Relaxed structures: ZnMoF6

In ZnMoF6, every Zn atom was replaced by Cu, Cd or Hg. Each began in the structure of ZnMoF6, and the atoms and the lattice relaxed within its symmetry.

ZnMoF6 (R-3), spin-polarized, relaxed in BEEF-vdW (VASP):
{"group": "R-3", "cell": {"a": 5.225, "c": 14.344}, "sites": [["F", "18f", 0.0112, 0.6296, 0.2493], ["Mo", "3b", 0, 0, 0.5], ["Zn", "3a", 0, 0, 0]]}

ZnMoF6 (R-3), spin-polarized, relaxed in HISS (our DFT code):
{"group": "R-3", "cell": {"a": 5.346, "c": 13.948}, "sites": [["F", "18f", 0.0095, 0.5899, 0.2495], ["Mo", "3b", 0, 0, 0.5], ["Zn", "3a", 0, 0, 0]]}

ZnMoF6 (R-3), spin-polarized, relaxed in HSE06 (our DFT code):
{"group": "R-3", "cell": {"a": 5.337, "c": 14.006}, "sites": [["F", "18f", 0.0103, 0.4146, 0.2495], ["Mo", "3b", 0, 0, 0.5], ["Zn", "3a", 0, 0, 0]]}

CdMoF6 (R-3), spin-polarized, relaxed in BEEF-vdW (VASP):
{"group": "R-3", "cell": {"a": 5.371, "c": 15.242}, "sites": [["Cd", "3a", 0, 0, 0], ["F", "18f", 0.0123, 0.3019, 0.5782], ["Mo", "3b", 0, 0, 0.5]]}

HgMoF6 (R-3m), relaxed in r2SCAN (our DFT code) (doubtful: two programs disagree under PBEsol):
{"group": "R-3m", "cell": {"a": 5.711, "c": 16.096}, "sites": [["F", "18h", 0.0303, 0.5151, 0.1004], ["Hg", "3a", 0, 0, 0], ["Mo", "3b", 0, 0, 0.5]]}

HgMoF6 (R-3m), relaxed in PBEsol (our DFT code) (doubtful: two programs disagree under PBEsol):
{"group": "R-3m", "cell": {"a": 5.917, "c": 17.341}, "sites": [["F", "18h", 0.0412, 0.5206, 0.1053], ["Hg", "3a", 0, 0, 0], ["Mo", "3b", 0, 0, 0.5]]}

HgMoF6 (R-3m), relaxed in HISS (our DFT code):
{"group": "R-3m", "cell": {"a": 6.624, "c": 18.596}, "sites": [["F", "18h", 0.0759, 0.5379, 0.1105], ["Hg", "3a", 0, 0, 0], ["Mo", "3b", 0, 0, 0.5]]}

CdMoF6 (R-3), held on the lattice of ZnMoF6, spin-polarized, relaxed in r2SCAN (our DFT code) (doubtful: two programs disagree under PBEsol):
{"group": "R-3", "cell": {"a": 5.084, "c": 14.087}, "sites": [["Cd", "3a", 0, 0, 0], ["F", "18f", 0.0107, 0.3674, 0.0859], ["Mo", "3b", 0, 0, 0.5]]}

CdMoF6 (R-3), held on the lattice of ZnMoF6, spin-polarized, relaxed in PBEsol (our DFT code) (doubtful: two programs disagree under PBEsol):
{"group": "R-3", "cell": {"a": 5.203, "c": 13.9}, "sites": [["Cd", "3a", 0, 0, 0], ["F", "18f", 0.0106, 0.698, 0.4202], ["Mo", "3b", 0, 0, 0.5]]}

CdMoF6 (R-3), held on the lattice of ZnMoF6, spin-polarized, relaxed in BEEF-vdW (VASP):
{"group": "R-3", "cell": {"a": 5.225, "c": 14.343}, "sites": [["Cd", "3a", 0, 0, 0], ["F", "18f", 0.0172, 0.6478, 0.0864], ["Mo", "3b", 0, 0, 0.5]]}

CdMoF6 (R-3), held on the lattice of ZnMoF6, spin-polarized, relaxed in HSE06 (our DFT code):
{"group": "R-3", "cell": {"a": 5.339, "c": 14.01}, "sites": [["Cd", "3a", 0, 0, 0], ["F", "18f", 0.0071, 0.7075, 0.5808], ["Mo", "3b", 0, 0, 0.5]]}
